Relaxed structures: Ge2ZrTiO6

A uniaxial stress strained Ge2ZrTiO6 along [0001]. Positive strain is tensile. The atoms and the rest of the lattice relaxed, so that the only stress is the imposed one.

Ge2ZrTiO6 (R3m), -2.4% uniaxial strain along [0001], relaxed in PBEsol (GPAW):
{"group": "R3m", "cell": {"a": 5.66, "c": 13.92}, "sites": [["Ge", "3a", 0, 0, 0.3107], ["Ge", "3a", 0, 0, 0.8068], ["O", "9b", 0.1767, 0.3535, 0.5669], ["O", "9b", 0.1844, 0.3688, 0.0735], ["Ti", "3a", 0, 0, 0.5137], ["Zr", "3a", 0, 0, 0.0153]]}

Ge2ZrTiO6 (R3m), -1.2% uniaxial strain along [0001], relaxed in PBEsol (GPAW):
{"group": "R3m", "cell": {"a": 5.646, "c": 14.091}, "sites": [["Ge", "3a", 0, 0, 0.3121], ["Ge", "3a", 0, 0, 0.8077], ["O", "9b", 0.1763, 0.3526, 0.5667], ["O", "9b", 0.1837, 0.3674, 0.0735], ["Ti", "3a", 0, 0, 0.5131], ["Zr", "3a", 0, 0, 0.0143]]}

Ge2ZrTiO6 (R3m), +1.2% uniaxial strain along [0001], relaxed in PBEsol (GPAW):
{"group": "R3m", "cell": {"a": 5.619, "c": 14.433}, "sites": [["Ge", "3a", 0, 0, 0.1906], ["Ge", "3a", 0, 0, 0.6853], ["O", "9b", 0.0178, 0.5089, 0.7671], ["O", "9b", 0.0316, 0.5158, 0.2598], ["Ti", "3a", 0, 0, 0.4881], ["Zr", "3a", 0, 0, 0.9875]]}

Ge2ZrTiO6 (R3m), +2.4% uniaxial strain along [0001], relaxed in PBEsol (GPAW):
{"group": "R3m", "cell": {"a": 5.606, "c": 14.604}, "sites": [["Ge", "3a", 0, 0, 0.1898], ["Ge", "3a", 0, 0, 0.684], ["O", "9b", 0.017, 0.5085, 0.7674], ["O", "9b", 0.0304, 0.5152, 0.2598], ["Ti", "3a", 0, 0, 0.4885], ["Zr", "3a", 0, 0, 0.9883]]}

Ge2ZrTiO6 (R3m), +2.4% uniaxial strain along [0001], other dimensions held, relaxed in PBEsol (GPAW):
{"group": "R3m", "cell": {"a": 5.632, "c": 14.604}, "sites": [["Ge", "3a", 0, 0, 0.3162], ["Ge", "3a", 0, 0, 0.8106], ["O", "9b", 0.1751, 0.3502, 0.5658], ["O", "9b", 0.1819, 0.3638, 0.0733], ["Ti", "3a", 0, 0, 0.5117], ["Zr", "3a", 0, 0, 0.012]]}
